Cs4H4Se3SO16 (P1)

Cs4H4Se3SO16 was derived from CsHSO4 (P21/c) by replacing 75% of the S by Se in an ordered pattern.

The geometry is from PBEsol (VASP, 520 eV cutoff). Single-point runs followed with the hybrid PBE0@PBE (GPAW).

Computing times, on virtual CPUs of a shared server
Method | k-points | One run
PBEsol (VASP) | 3×4×2 | not given
mBJ (VASP) | 3×4×2 | not given
PBE0@PBE (GPAW) | 2×2×1 | 2.6 min on 8 CPUs
One run is the wall time to compute the 28-atom cell from scratch, at fixed geometry with those k-points, plus any analysis of its bands, orbitals and charges, which differs between methods.

The formation energy's elemental references include the S8 molecule.

The crystal is triclinic (P1). Its primitive cell in POSCAR format:
Cs4H4Se3SO16
1.0
8.3007 -0.0012 -0.1013
-0.0008 5.9796 0.008
-5.581 0.0139 9.7609
H O Se S Cs
4 16 3 1 4
Direct
0.0225 0.0024 0.7711
0.9665 0.501 0.7182
0.9715 0.9829 0.2269
0.0271 0.5049 0.2811
0.3144 0.2558 0.7772
0.687 0.7563 0.7224
0.6947 0.7453 0.2093
0.3067 0.2478 0.2742
0.4208 0.269 0.0556
0.5675 0.7749 0.4409
0.6042 0.7303 0.9637
0.4291 0.23 0.5559
0.1025 0.4769 0.8622
0.8913 0.9766 0.6299
0.8866 0.5437 0.1376
0.1065 0.0225 0.3688
0.1257 0.0247 0.8788
0.864 0.5255 0.6119
0.8682 0.9522 0.1216
0.1289 0.4747 0.3861
0.2531 0.2661 0.8949
0.7396 0.7681 0.6001
0.2553 0.2335 0.3971
0.753 0.7337 0.1068
0.2832 0.7619 0.6545
0.7269 0.2637 0.8613
0.7222 0.2371 0.3466
0.281 0.7387 0.1453

At 0 K, the machine-learned potential SevenNet-0 finds no imaginary vibration in a supercell of 56 atoms.

Band gap (eV): PBEsol gives 3.72, PBE0@PBE gives 6.54
Formation energy (eV/atom): PBEsol gives −1.323
Volume per atom (Å³): PBEsol gives 17.18

In PBEsol the gap is direct; the valence edge is mainly O p; the conduction edge is mainly O p and Se s. Local-orbital PBE in the program CP2K disagrees on the volume per atom, giving 19.15 Å³. The machine-learned potential SevenNet-0 disagrees on the volume per atom, giving 18.91 Å³.